Relaxed structures: BaAl4

Hydrostatic pressure was applied to BaAl4. The atoms and the lattice relaxed at each pressure.

BaAl4 (I4/mmm), at 2 GPa, relaxed in PBEsol (GPAW):
{"group": "I4/mmm", "cell": {"a": 4.468, "c": 11.154}, "sites": [["Al", "4d", 0, 0.5, 0.25], ["Al", "4e", 0, 0, 0.3821], ["Ba", "2a", 0, 0, 0]]}

BaAl4 (I4/mmm), at 4 GPa, relaxed in PBEsol (GPAW):
{"group": "I4/mmm", "cell": {"a": 4.415, "c": 11.085}, "sites": [["Al", "4d", 0, 0.5, 0.25], ["Al", "4e", 0, 0, 0.3826], ["Ba", "2a", 0, 0, 0]]}

BaAl4 (I4/mmm), at 6 GPa, relaxed in PBEsol (GPAW):
{"group": "I4/mmm", "cell": {"a": 4.367, "c": 11.026}, "sites": [["Al", "4d", 0, 0.5, 0.25], ["Al", "4e", 0, 0, 0.3831], ["Ba", "2a", 0, 0, 0]]}
